Relaxed structures: BaTiO3

One point defect at a time was put into BaTiO3: O vacancy; Ba vacancy. The perfect cell has 40 atoms. Its lattice was held, and the atoms relaxed.

BaTiO3 (Pm-3m), relaxed in LDA (Quantum ESPRESSO):
{"group": "Pm-3m", "cell": {"a": 3.945}, "sites": [["Ba", "1a", 0, 0, 0], ["O", "3c", 0, 0.5, 0.5], ["Ti", "1b", 0.5, 0.5, 0.5]]}

A neutral O vacancy in BaTiO3 (Pm-3m), 40-atom cell, relaxed in LDA (Quantum ESPRESSO):
{"group": "P4/mmm", "cell": {"a": 7.891, "c": 7.891}, "sites": [["Ba", "4j", 0.2542, 0.2542, 0], ["Ba", "4k", 0.2535, 0.2535, 0.5], ["O", "1b", 0, 0, 0.5], ["O", "1c", 0.5, 0.5, 0], ["O", "1d", 0.5, 0.5, 0.5], ["O", "2e", 0, 0.5, 0.5], ["O", "2f", 0, 0.5, 0], ["O", "8s", 0, 0.2452, 0.2428], ["O", "8t", 0.2496, 0.5, 0.2503], ["Ti", "2g", 0, 0, 0.2649], ["Ti", "2h", 0.5, 0.5, 0.2506], ["Ti", "4i", 0, 0.5, 0.2481]]}

A neutral Ba vacancy in BaTiO3 (Pm-3m), 40-atom cell, spin-polarized, relaxed in LDA (Quantum ESPRESSO):
{"group": "Pm-3m", "cell": {"a": 7.891}, "sites": [["Ba", "1b", 0.5, 0.5, 0.5], ["Ba", "3c", 0, 0.5, 0.5], ["Ba", "3d", 0, 0, 0.5], ["O", "12i", 0, 0.2533, 0.2533], ["O", "12j", 0.2495, 0.2495, 0.5], ["Ti", "8g", 0.2455, 0.2455, 0.2455]]}
